Relaxed structures: AuCu5Sn6

A uniaxial stress strained AuCu5Sn6 along [0001]. Positive strain is tensile. The atoms and the rest of the lattice relaxed, so that the only stress is the imposed one.

AuCu5Sn6 (P-3m1), relaxed in AM05 (SIESTA):
{"group": "P-3m1", "cell": {"a": 4.174, "c": 15.234}, "sites": [["Au", "1a", 0, 0, 0], ["Cu", "1b", 0, 0, 0.5], ["Cu", "2c", 0, 0, 0.1753], ["Cu", "2c", 0, 0, 0.3375], ["Sn", "2d", "1/3", "2/3", 0.096], ["Sn", "2d", "1/3", "2/3", 0.4187], ["Sn", "2d", "1/3", "2/3", 0.7435]]}

AuCu5Sn6 (P-3m1), -1.5% uniaxial strain along [0001], relaxed in r2SCAN (VASP):
{"group": "P-3m1", "cell": {"a": 4.193, "c": 15.118}, "sites": [["Au", "1a", 0, 0, 0], ["Cu", "1b", 0, 0, 0.5], ["Cu", "2c", 0, 0, 0.175], ["Cu", "2c", 0, 0, 0.3373], ["Sn", "2d", "1/3", "2/3", 0.0959], ["Sn", "2d", "1/3", "2/3", 0.4187], ["Sn", "2d", "1/3", "2/3", 0.7438]]}

AuCu5Sn6 (P-3m1), -1.5% uniaxial strain along [0001], relaxed in PBEsol (GPAW):
{"group": "P-3m1", "cell": {"a": 4.166, "c": 15.037}, "sites": [["Au", "1a", 0, 0, 0], ["Cu", "1b", 0, 0, 0.5], ["Cu", "2c", 0, 0, 0.1751], ["Cu", "2c", 0, 0, 0.3374], ["Sn", "2d", "1/3", "2/3", 0.0958], ["Sn", "2d", "1/3", "2/3", 0.4188], ["Sn", "2d", "1/3", "2/3", 0.7436]]}

AuCu5Sn6 (P-3m1), -1.5% uniaxial strain along [0001], relaxed in AM05 (SIESTA):
{"group": "P-3m1", "cell": {"a": 4.191, "c": 15.006}, "sites": [["Au", "1a", 0, 0, 0], ["Cu", "1b", 0, 0, 0.5], ["Cu", "2c", 0, 0, 0.1752], ["Cu", "2c", 0, 0, 0.3373], ["Sn", "2d", "1/3", "2/3", 0.0958], ["Sn", "2d", "1/3", "2/3", 0.4187], ["Sn", "2d", "1/3", "2/3", 0.7436]]}

AuCu5Sn6 (P-3m1), -0.75% uniaxial strain along [0001], relaxed in r2SCAN (VASP):
{"group": "P-3m1", "cell": {"a": 4.185, "c": 15.233}, "sites": [["Au", "1a", 0, 0, 0], ["Cu", "1b", 0, 0, 0.5], ["Cu", "2c", 0, 0, 0.1751], ["Cu", "2c", 0, 0, 0.3374], ["Sn", "2d", "1/3", "2/3", 0.0959], ["Sn", "2d", "1/3", "2/3", 0.4187], ["Sn", "2d", "1/3", "2/3", 0.7438]]}

AuCu5Sn6 (P-3m1), -0.75% uniaxial strain along [0001], relaxed in PBEsol (GPAW):
{"group": "P-3m1", "cell": {"a": 4.158, "c": 15.151}, "sites": [["Au", "1a", 0, 0, 0], ["Cu", "1b", 0, 0, 0.5], ["Cu", "2c", 0, 0, 0.1752], ["Cu", "2c", 0, 0, 0.3374], ["Sn", "2d", "1/3", "2/3", 0.0958], ["Sn", "2d", "1/3", "2/3", 0.4187], ["Sn", "2d", "1/3", "2/3", 0.7436]]}

AuCu5Sn6 (P-3m1), -0.75% uniaxial strain along [0001], relaxed in AM05 (SIESTA):
{"group": "P-3m1", "cell": {"a": 4.183, "c": 15.12}, "sites": [["Au", "1a", 0, 0, 0], ["Cu", "1b", 0, 0, 0.5], ["Cu", "2c", 0, 0, 0.1752], ["Cu", "2c", 0, 0, 0.3374], ["Sn", "2d", "1/3", "2/3", 0.0959], ["Sn", "2d", "1/3", "2/3", 0.4187], ["Sn", "2d", "1/3", "2/3", 0.7436]]}

AuCu5Sn6 (P-3m1), +0.75% uniaxial strain along [0001], relaxed in r2SCAN (VASP):
{"group": "P-3m1", "cell": {"a": 4.17, "c": 15.463}, "sites": [["Au", "1a", 0, 0, 0], ["Cu", "1b", 0, 0, 0.5], ["Cu", "2c", 0, 0, 0.1753], ["Cu", "2c", 0, 0, 0.3375], ["Sn", "2d", "1/3", "2/3", 0.0959], ["Sn", "2d", "1/3", "2/3", 0.4185], ["Sn", "2d", "1/3", "2/3", 0.7438]]}

AuCu5Sn6 (P-3m1), +0.75% uniaxial strain along [0001], relaxed in PBEsol (GPAW):
{"group": "P-3m1", "cell": {"a": 4.142, "c": 15.38}, "sites": [["Au", "1a", 0, 0, 0], ["Cu", "1b", 0, 0, 0.5], ["Cu", "2c", 0, 0, 0.1753], ["Cu", "2c", 0, 0, 0.3375], ["Sn", "2d", "1/3", "2/3", 0.0959], ["Sn", "2d", "1/3", "2/3", 0.4186], ["Sn", "2d", "1/3", "2/3", 0.7436]]}

AuCu5Sn6 (P-3m1), +0.75% uniaxial strain along [0001], relaxed in AM05 (SIESTA):
{"group": "P-3m1", "cell": {"a": 4.166, "c": 15.349}, "sites": [["Au", "1a", 0, 0, 0], ["Cu", "1b", 0, 0, 0.5], ["Cu", "2c", 0, 0, 0.1755], ["Cu", "2c", 0, 0, 0.3375], ["Sn", "2d", "1/3", "2/3", 0.0962], ["Sn", "2d", "1/3", "2/3", 0.4187], ["Sn", "2d", "1/3", "2/3", 0.7434]]}

AuCu5Sn6 (P-3m1), +1.5% uniaxial strain along [0001], relaxed in r2SCAN (VASP):
{"group": "P-3m1", "cell": {"a": 4.162, "c": 15.578}, "sites": [["Au", "1a", 0, 0, 0], ["Cu", "1b", 0, 0, 0.5], ["Cu", "2c", 0, 0, 0.1754], ["Cu", "2c", 0, 0, 0.3375], ["Sn", "2d", "1/3", "2/3", 0.096], ["Sn", "2d", "1/3", "2/3", 0.4185], ["Sn", "2d", "1/3", "2/3", 0.7438]]}

AuCu5Sn6 (P-3m1), +1.5% uniaxial strain along [0001], relaxed in PBEsol (GPAW):
{"group": "P-3m1", "cell": {"a": 4.135, "c": 15.495}, "sites": [["Au", "1a", 0, 0, 0], ["Cu", "1b", 0, 0, 0.5], ["Cu", "2c", 0, 0, 0.1755], ["Cu", "2c", 0, 0, 0.3376], ["Sn", "2d", "1/3", "2/3", 0.0959], ["Sn", "2d", "1/3", "2/3", 0.4185], ["Sn", "2d", "1/3", "2/3", 0.7436]]}

AuCu5Sn6 (P-3m1), +1.5% uniaxial strain along [0001], relaxed in AM05 (SIESTA):
{"group": "P-3m1", "cell": {"a": 4.158, "c": 15.463}, "sites": [["Au", "1a", 0, 0, 0], ["Cu", "1b", 0, 0, 0.5], ["Cu", "2c", 0, 0, 0.1756], ["Cu", "2c", 0, 0, 0.3376], ["Sn", "2d", "1/3", "2/3", 0.0963], ["Sn", "2d", "1/3", "2/3", 0.4186], ["Sn", "2d", "1/3", "2/3", 0.7434]]}

AuCu5Sn6 (P-3m1), +1.5% uniaxial strain along [0001], other dimensions held, relaxed in r2SCAN (VASP):
{"group": "P-3m1", "cell": {"a": 4.177, "c": 15.578}, "sites": [["Au", "1a", 0, 0, 0], ["Cu", "1b", 0, 0, 0.5], ["Cu", "2c", 0, 0, 0.1754], ["Cu", "2c", 0, 0, 0.3375], ["Sn", "2d", "1/3", "2/3", 0.0959], ["Sn", "2d", "1/3", "2/3", 0.4184], ["Sn", "2d", "1/3", "2/3", 0.7438]]}

AuCu5Sn6 (P-3m1), +1.5% uniaxial strain along [0001], other dimensions held, relaxed in PBEsol (GPAW):
{"group": "P-3m1", "cell": {"a": 4.15, "c": 15.495}, "sites": [["Au", "1a", 0, 0, 0], ["Cu", "1b", 0, 0, 0.5], ["Cu", "2c", 0, 0, 0.1754], ["Cu", "2c", 0, 0, 0.3375], ["Sn", "2d", "1/3", "2/3", 0.0958], ["Sn", "2d", "1/3", "2/3", 0.4185], ["Sn", "2d", "1/3", "2/3", 0.7436]]}

AuCu5Sn6 (P-3m1), +1.5% uniaxial strain along [0001], other dimensions held, relaxed in AM05 (SIESTA):
{"group": "P-3m1", "cell": {"a": 4.174, "c": 15.463}, "sites": [["Au", "1a", 0, 0, 0], ["Cu", "1b", 0, 0, 0.5], ["Cu", "2c", 0, 0, 0.1755], ["Cu", "2c", 0, 0, 0.3375], ["Sn", "2d", "1/3", "2/3", 0.0962], ["Sn", "2d", "1/3", "2/3", 0.4186], ["Sn", "2d", "1/3", "2/3", 0.7435]]}
